Relaxed structures: ScInAl2O6

In ScInAl2O6, one Sc atom in 4 was replaced by Y or Hf. All runs used one cell of 40 atoms, in which the atoms and the lattice relaxed.

Y substituting for Sc in ScInAl2O6 (R3), 1 in 4, relaxed in PBE:
{"group": "R3", "cell": {"a": 10.361, "c": 13.372}, "sites": [["Al", "3a", 0, 0, 0.1501], ["Al", "3a", 0, 0, 0.65], ["Al", "9b", 0.0028, 0.5013, 0.1504], ["Al", "9b", 0.1681, 0.3381, 0.9801], ["In", "3a", 0, 0, 0.3698], ["In", "9b", 0.0032, 0.5006, 0.3706], ["O", "9b", 0.028, 0.6702, 0.5754], ["O", "9b", 0.0281, 0.1687, 0.5769], ["O", "9b", 0.0333, 0.862, 0.0744], ["O", "9b", 0.0375, 0.3628, 0.079], ["O", "9b", 0.1286, 0.4561, 0.577], ["O", "9b", 0.1404, 0.675, 0.0786], ["O", "9b", 0.1586, 0.0213, 0.2421], ["O", "9b", 0.1615, 0.1323, 0.7462], ["Sc", "9b", 0.1661, 0.335, 0.1983], ["Y", "3a", 0, 0, 0.8831]]}

Hf substituting for Sc in ScInAl2O6 (R3), 1 in 4, spin-polarized, relaxed in PBE:
{"group": "R3", "cell": {"a": 10.359, "c": 13.407}, "sites": [["Al", "3a", 0, 0, 0.1502], ["Al", "3a", 0, 0, 0.6442], ["Al", "9b", 0.0046, 0.5022, 0.1506], ["Al", "9b", 0.1658, 0.8304, 0.9814], ["Hf", "3a", 0, 0, 0.8669], ["In", "3a", 0, 0, 0.3715], ["In", "9b", 0.0011, 0.5003, 0.3748], ["O", "9b", 0.028, 0.1719, 0.5766], ["O", "9b", 0.03, 0.6734, 0.5763], ["O", "9b", 0.0381, 0.8648, 0.0772], ["O", "9b", 0.0391, 0.3647, 0.0784], ["O", "9b", 0.1358, 0.6738, 0.0782], ["O", "9b", 0.1429, 0.4739, 0.5752], ["O", "9b", 0.158, 0.1255, 0.7476], ["O", "9b", 0.1626, 0.0257, 0.2419], ["Sc", "9b", 0.0021, 0.5012, 0.8644]]}
